Crystal record: AlB3N3P (P3m1)

The starting structure is that of BN (P-6m2), with 1/4 of the B replaced by Al and 1/4 of the N replaced by P in one ordered arrangement.

Structure relaxed by PBE+D3(BJ) in the program VASP. Also run on that structure: G0W0@PBE (VASP). Relaxed separately: the machine-learned potential PET-OMAD-S+D3(BJ).

Computing times, on virtual CPUs of a shared server
Method | k-points | One run
PBE+D3(BJ) (VASP) | 16×16×3 | not given
TPSS (VASP) | 16×16×3 | not given
HSE06@PBE (GPAW) | 6×6×1 | 86 s on 2 CPUs
G0W0@PBE (VASP) | 5×5×1 | not given
PET-OMAD-S+D3(BJ) | n/a | under 1 s on 1 CPU
One run is the wall time to compute the 8-atom cell from scratch, at fixed geometry with those k-points, plus any analysis of its bands, orbitals and charges, which differs between methods.

A machine-learned potential finds that this structure, once disturbed, distorts and gains at least 585 meV per atom. The G0W0@PBE k-mesh misses a band edge, which was reached by a step of 0.33 eV along the PBE+D3(BJ) bands. The formation energy's elemental references include orthorhombic P.

The crystal is trigonal (P3m1). Its primitive cell in extended XYZ format, in Å:
8
Lattice="2.8617 0 0 -1.4308 2.4783 0 0 0 12.3301" pbc="T T T"
B 0 0 12.264
B 0 1.652 3.194
B 0 0 6.386
N 0 1.652 12.247
N 1.431 0.826 3.117
N 1.431 0.826 9.202
Al 0 1.652 9.376
P 0 1.652 5.864

At 0 K, PET-OMAD-S+D3(BJ) finds it unstable, with imaginary vibration at the zone centre (down to 62i cm⁻¹).

Property | Method and value
Band gap (eV) | PBE+D3(BJ) gives 0.64, G0W0@PBE gives 1.41
Formation energy (eV/atom) | PBE+D3(BJ) gives −0.171, PET-OMAD-S+D3(BJ) gives −0.205
Volume per atom (Å³) | PBE+D3(BJ) gives 10.93, PET-OMAD-S+D3(BJ) gives 9.54
Harmonic-mean electron mass (m_e) | PBE+D3(BJ) gives 0.698
Harmonic-mean hole mass (m_e) | PBE+D3(BJ) gives 0.48

In PBE+D3(BJ) the gap is indirect; the valence edge is mainly B p and P p; the conduction edge is mainly B p. The tight-binding model GFN1-xTB disagrees on the band gap, giving 0.00 eV.